Relaxed structures: Ba2PdSe

In Ba2PdSe, every Se atom was replaced by S or Te. Each began in the structure of Ba2PdSe, and the atoms and the lattice relaxed within its symmetry.

Ba2PdSe (R-3m), relaxed in HSE06 (VASP):
{"group": "R-3m", "cell": {"a": 4.64, "c": 23.101}, "sites": [["Ba", "6c", 0, 0, 0.2501], ["Pd", "3a", 0, 0, 0], ["Se", "3b", 0, 0, 0.5]]}

Ba2PdSe (R-3m), relaxed in PBEsol (GPAW):
{"group": "R-3m", "cell": {"a": 4.575, "c": 22.771}, "sites": [["Ba", "6c", 0, 0, 0.251], ["Pd", "3a", 0, 0, 0], ["Se", "3b", 0, 0, 0.5]]}

Ba2PdSe (R-3m), relaxed in optB86b-vdW (VASP):
{"group": "R-3m", "cell": {"a": 4.592, "c": 22.816}, "sites": [["Ba", "6c", 0, 0, 0.2512], ["Pd", "3a", 0, 0, 0], ["Se", "3b", 0, 0, 0.5]]}

Ba2PdSe (R-3m), relaxed in r2SCAN+rVV10 (VASP):
{"group": "R-3m", "cell": {"a": 4.603, "c": 22.875}, "sites": [["Ba", "6c", 0, 0, 0.2511], ["Pd", "3a", 0, 0, 0], ["Se", "3b", 0, 0, 0.5]]}

Ba2PdSe (R-3m), relaxed in rMS-RPBEl (VASP):
{"group": "R-3m", "cell": {"a": 4.684, "c": 23.283}, "sites": [["Ba", "6c", 0, 0, 0.2505], ["Pd", "3a", 0, 0, 0], ["Se", "3b", 0, 0, 0.5]]}

Ba2PdSe (R-3m), relaxed in LDA (SIESTA):
{"group": "R-3m", "cell": {"a": 4.498, "c": 22.512}, "sites": [["Ba", "6c", 0, 0, 0.2516], ["Pd", "3a", 0, 0, 0], ["Se", "3b", 0, 0, 0.5]]}

Ba2PdS (R-3m), relaxed in PBEsol (GPAW):
{"group": "R-3m", "cell": {"a": 4.485, "c": 22.492}, "sites": [["Ba", "6c", 0, 0, 0.2481], ["Pd", "3a", 0, 0, 0], ["S", "3b", 0, 0, 0.5]]}

Ba2PdS (R-3m), relaxed in r2SCAN (VASP):
{"group": "R-3m", "cell": {"a": 4.543, "c": 22.69}, "sites": [["Ba", "6c", 0, 0, 0.2482], ["Pd", "3a", 0, 0, 0], ["S", "3b", 0, 0, 0.5]]}

Ba2PdS (R-3m), relaxed in optB86b-vdW (VASP):
{"group": "R-3m", "cell": {"a": 4.499, "c": 22.512}, "sites": [["Ba", "6c", 0, 0, 0.2483], ["Pd", "3a", 0, 0, 0], ["S", "3b", 0, 0, 0.5]]}

Ba2PdS (R-3m), relaxed in rMS-RPBEl (VASP):
{"group": "R-3m", "cell": {"a": 4.587, "c": 22.97}, "sites": [["Ba", "6c", 0, 0, 0.2478], ["Pd", "3a", 0, 0, 0], ["S", "3b", 0, 0, 0.5]]}

Ba2PdTe (R-3m), relaxed in PBEsol (GPAW):
{"group": "R-3m", "cell": {"a": 4.724, "c": 23.349}, "sites": [["Ba", "6c", 0, 0, 0.256], ["Pd", "3a", 0, 0, 0], ["Te", "3b", 0, 0, 0.5]]}

Ba2PdTe (R-3m), relaxed in r2SCAN (VASP):
{"group": "R-3m", "cell": {"a": 4.794, "c": 23.666}, "sites": [["Ba", "6c", 0, 0, 0.2558], ["Pd", "3a", 0, 0, 0], ["Te", "3b", 0, 0, 0.5]]}

Ba2PdTe (R-3m), relaxed in optB86b-vdW (VASP):
{"group": "R-3m", "cell": {"a": 4.743, "c": 23.417}, "sites": [["Ba", "6c", 0, 0, 0.2562], ["Pd", "3a", 0, 0, 0], ["Te", "3b", 0, 0, 0.5]]}

Ba2PdTe (R-3m), relaxed in r2SCAN+rVV10 (VASP):
{"group": "R-3m", "cell": {"a": 4.76, "c": 23.507}, "sites": [["Ba", "6c", 0, 0, 0.2561], ["Pd", "3a", 0, 0, 0], ["Te", "3b", 0, 0, 0.5]]}

Ba2PdTe (R-3m), relaxed in rMS-RPBEl (VASP):
{"group": "R-3m", "cell": {"a": 4.848, "c": 23.931}, "sites": [["Ba", "6c", 0, 0, 0.2552], ["Pd", "3a", 0, 0, 0], ["Te", "3b", 0, 0, 0.5]]}

Ba2PdTe (R-3m), relaxed in LDA (SIESTA):
{"group": "R-3m", "cell": {"a": 4.665, "c": 22.828}, "sites": [["Ba", "6c", 0, 0, 0.2569], ["Pd", "3a", 0, 0, 0], ["Te", "3b", 0, 0, 0.5]]}

Ba2PdS (R-3m), held on the lattice of Ba2PdSe, relaxed in HSE06 (VASP):
{"group": "R-3m", "cell": {"a": 4.642, "c": 23.107}, "sites": [["Ba", "6c", 0, 0, 0.2471], ["Pd", "3a", 0, 0, 0], ["S", "3b", 0, 0, 0.5]]}

Ba2PdS (R-3m), held on the lattice of Ba2PdSe, relaxed in PBEsol (GPAW):
{"group": "R-3m", "cell": {"a": 4.575, "c": 22.771}, "sites": [["Ba", "6c", 0, 0, 0.2478], ["Pd", "3a", 0, 0, 0], ["S", "3b", 0, 0, 0.5]]}

Ba2PdS (R-3m), held on the lattice of Ba2PdSe, relaxed in r2SCAN (VASP):
{"group": "R-3m", "cell": {"a": 4.634, "c": 23.009}, "sites": [["Ba", "6c", 0, 0, 0.2478], ["Pd", "3a", 0, 0, 0], ["S", "3b", 0, 0, 0.5]]}

Ba2PdS (R-3m), held on the lattice of Ba2PdSe, relaxed in optB86b-vdW (VASP):
{"group": "R-3m", "cell": {"a": 4.591, "c": 22.816}, "sites": [["Ba", "6c", 0, 0, 0.2479], ["Pd", "3a", 0, 0, 0], ["S", "3b", 0, 0, 0.5]]}

Ba2PdS (R-3m), held on the lattice of Ba2PdSe, relaxed in rMS-RPBEl (VASP):
{"group": "R-3m", "cell": {"a": 4.684, "c": 23.283}, "sites": [["Ba", "6c", 0, 0, 0.2474], ["Pd", "3a", 0, 0, 0], ["S", "3b", 0, 0, 0.5]]}
